Relaxed structures: W2S3Te

In W2S3Te, one S atom in 12 (site 3 of 3) was replaced by P, Cl or As. All runs used one cell of 24 atoms, in which the atoms and the lattice relaxed.

P substituting for S (site 3 of 3) in W2S3Te (P3m1), 1 in 12, relaxed in rev-vdW-DF2 (VASP):
{"group": "P3m1", "cell": {"a": 6.536, "c": 12.623}, "sites": [["P", "1a", 0, 0, 0.1182], ["S", "1a", 0, 0, 0.3647], ["S", "1c", "2/3", "1/3", 0.8889], ["S", "3d", 0.001, 0.5005, 0.1208], ["S", "3d", 0.1657, 0.3314, 0.8891], ["S", "3d", 0.5014, 0.0028, 0.3642], ["Te", "1c", "2/3", "1/3", 0.6149], ["Te", "3d", 0.1669, 0.3337, 0.6142], ["W", "1a", 0, 0, 0.7692], ["W", "1c", "2/3", "1/3", 0.2416], ["W", "3d", 0.0004, 0.5002, 0.7702], ["W", "3d", 0.1661, 0.3323, 0.2423]]}

Cl substituting for S (site 3 of 3) in W2S3Te (P3m1), 1 in 12, relaxed in rev-vdW-DF2 (VASP):
{"group": "P3m1", "cell": {"a": 6.531, "c": 12.787}, "sites": [["Cl", "1a", 0, 0, 0.1153], ["S", "1a", 0, 0, 0.3597], ["S", "1c", "2/3", "1/3", 0.8873], ["S", "3d", 0.0015, 0.5007, 0.3653], ["S", "3d", 0.1667, 0.3335, 0.8872], ["S", "3d", 0.5004, 0.0009, 0.1227], ["Te", "1c", "2/3", "1/3", 0.6155], ["Te", "3d", 0.1666, 0.3332, 0.6154], ["W", "1a", 0, 0, 0.7686], ["W", "1c", "2/3", "1/3", 0.2439], ["W", "3d", 0.172, 0.3441, 0.2441], ["W", "3d", 0.5001, 0.0002, 0.7686]]}

As substituting for S (site 3 of 3) in W2S3Te (P3m1), 1 in 12, relaxed in rev-vdW-DF2 (VASP):
{"group": "P3m1", "cell": {"a": 6.548, "c": 12.661}, "sites": [["As", "1a", 0, 0, 0.1089], ["S", "1a", 0, 0, 0.3639], ["S", "1c", "2/3", "1/3", 0.8876], ["S", "3d", 0.0009, 0.5004, 0.1234], ["S", "3d", 0.1658, 0.3317, 0.8875], ["S", "3d", 0.5015, 0.003, 0.366], ["Te", "1c", "2/3", "1/3", 0.6145], ["Te", "3d", 0.1668, 0.3336, 0.6139], ["W", "1a", 0, 0, 0.7683], ["W", "1c", "2/3", "1/3", 0.2436], ["W", "3d", 0.0002, 0.5001, 0.7692], ["W", "3d", 0.1677, 0.3354, 0.2444]]}
